Monoclinic CsRbCr2F10 from first principles

The starting structure is that of RbCrF5 (Pmc21), with the Rb on one of its sites replaced by Cs.

VASP relaxed the atoms and the lattice in PBE+U, with PBE PAW potentials (F, Cr_pv, Rb_sv, Cs_sv), a 520 eV cutoff, Gaussian smearing of 0.05 eV, U = 3.7 eV on Cr d and 4×3×2 k-points along the computed cell's own vectors. r2SCAN was run once at that geometry, with no U, from the same starting spins. Its potential for Cr has the 3p shell in the core. The spins are collinear and spin–orbit coupling is left out, so no moment has an orbital part. An atom's moment is the part within a sphere round it, so the atoms' moments needn't add up to the cell's. In a test, such moments on V to Ni lay typically 0.2 to 0.4 μB from measured ordered moments. In a test, a search of spin orders like the one below ended with antiparallel spins for three in four known antiferromagnets, and with parallel ones for seven in eight ferromagnets.

Computing times, on virtual CPUs of a shared Intel Xeon server
Method | k-points | Work | Runs | Total CPU time
PBE+U (VASP) | 4×3×2 | 1 cell of 28 atoms, relaxed | 14 | 17 h
r2SCAN (VASP) | 4×3×2 | 1 cell of 28 atoms, fixed geometry | 1 | 15 h
A total includes any relaxation, mostly from another method's geometry, and further runs for band edges, spin states, other properties or references, whose cells and meshes can differ.

The relaxed crystal lies within 0.1 Å of the higher symmetry Pmc21. In a test of crystals so near a higher symmetry, about one in twenty had stopped over 1 meV per atom short of its minimum. The PBE+U formation energy is against the pure elements, each relaxed by the same method but with no U on Cr. It includes the fitted corrections of Wang et al. (2021) that the Materials Project uses: −0.462 eV for each F and −1.999 eV for each Cr. In a test on known compounds, such values lay typically 0.05 eV per atom from measured enthalpies, and over 0.18 in one case of ten. It doesn't show whether the crystal is stable against other compounds.

Property | Method and value
Net spin moment of the 28-atom cell | PBE+U gives 8.00 μB, r2SCAN gives 8.00 μB
Formation energy | PBE+U gives −2.896 eV/atom
Volume | PBE+U gives 17.83 Å³ per atom

In PBE+U the state given has parallel spins, and a gap at the computed k-points. Its spins started with sizes of 4 μB on Cr. The crystal was first relaxed from a start with parallel spins, and two other patterns of signs were then tried at that geometry. The first state was taken further. The nearest other had antiparallel spins that cancel, and lay 12 meV per atom of Cr above it. An order that wasn't tried may lie lower. While the symmetry was kept, the lowest of these states had partly filled d levels and no gap. So it was relaxed again with no symmetry, which lets the d orbitals fill otherwise. That lowered it by 68 meV per atom, and gave the structure and values here. The orders weren't compared again. Any distortions of under 0.02 Å were then averaged out. The crystal started in the space group Pmc21 and ended in P21. That change may belong to this one state at 0 K, and need not be seen in a sample.

The crystal is monoclinic, P21 (No. 4), with a = 5.682 Å, b = 11.003 Å, c = 7.983 Å, β = 90.1°. These and the sites are of the conventional cell, and the computed one has 28 atoms.

Element | Site | Position | Spin moment in PBE+U (μB) | Spin moment in r2SCAN (μB)
F | 2a | 0.7754, 0.0931, 0.0456 | 0.00 | 0.01
F | 2a | 0.2517, 3/4, 0.2112 | 0.00 | 0.01
F | 2a | 0.2716, 0.2628, 0.4536 | 0.00 | 0.01
F | 2a | 0.2485, 0.2506, 0.7876 | 0.00 | 0.01
F | 2a | 0.0010, 0.5510, 0.2460 | −0.02 | −0.02
F | 2a | 0.9996, 0.3033, 0.0413 | −0.02 | −0.02
F | 2a | 0.7274, 0.2623, 0.4546 | 0.00 | 0.01
F | 2a | 0.4996, 0.4161, 0.6550 | −0.02 | −0.03
F | 2a | 0.4982, 0.0898, 0.6223 | −0.02 | −0.02
F | 2a | 0.2259, 0.0936, 0.0446 | 0.00 | 0.01
Cr | 2a | 0.4991, 0.2536, 0.6135 | 2.02 | 1.97
Cr | 2a | 0.0004, 0.6648, 0.0826 | 2.02 | 1.96
Rb | 2a | 0.0005, 0.0257, 0.3850 | 0.00 | 0.00
Cs | 2a | 0.4998, 0.3807, 0.1275 | 0.00 | 0.00